Crystal record: Sr2Ge2As3Cl3 (Cm)

This crystal was built from Sr2Sn2As3Cl3 (Cm; itself made from Bi2Se3 by substitution) by replacing Sn by Ge.

How was it computed?
Structure relaxed by PBE in the program GPAW. Also run on that structure: the hybrid HSE06 (VASP). Relaxed separately: the machine-learned potential MACE-MPA-0.

Computing times, on virtual CPUs of a shared server
Method | k-points | One run
PBE (GPAW) | 6×3×6 | 3 min on 4 CPUs
HSE06 (VASP) | 3×2×3 | not given
MACE-MPA-0 | n/a | under 1 s on 1 CPU
One run is the wall time to compute the 10-atom cell from scratch, at fixed geometry with those k-points, plus any analysis of its bands, orbitals and charges, which differs between methods.

A machine-learned potential finds that this structure, once disturbed, distorts and gains at least 69 meV per atom.

What does the calculation predict?
Band gap (eV): PBE gives 0.09, HSE06 gives 0.25
Formation energy (eV/atom): PBE gives −0.974, MACE-MPA-0 gives −1.010
Volume per atom (Å³): PBE gives 28.00, MACE-MPA-0 gives 29.85
Bulk modulus (GPa): MACE-MPA-0 gives 17

mBJ in the program VASP has no result, as it failed a test of convergence.

What is known of its stability?
At 0 K, MACE-MPA-0 finds it unstable, with imaginary vibration in a supercell of 40 atoms (down to 43i cm⁻¹).

Where are the atoms?
The crystal is monoclinic (Cm). Its primitive cell in POSCAR format:
Sr2Ge2As3Cl3
1.0
4.4333 0 0
0 8.8218 -0.1626
-2.2166 -3.1728 7.218
Cl As Sr Ge
3 3 2 2
Direct
0.9905 0.0681 0.981
0.3075 0.9625 0.6149
0.6456 0.9951 0.2912
0.2237 0.4728 0.4474
0.5081 0.4815 0.0162
0.8099 0.5397 0.6198
0.8425 0.1875 0.685
0.4495 0.8343 0.899
0.6129 0.3297 0.2258
0.1098 0.6287 0.2196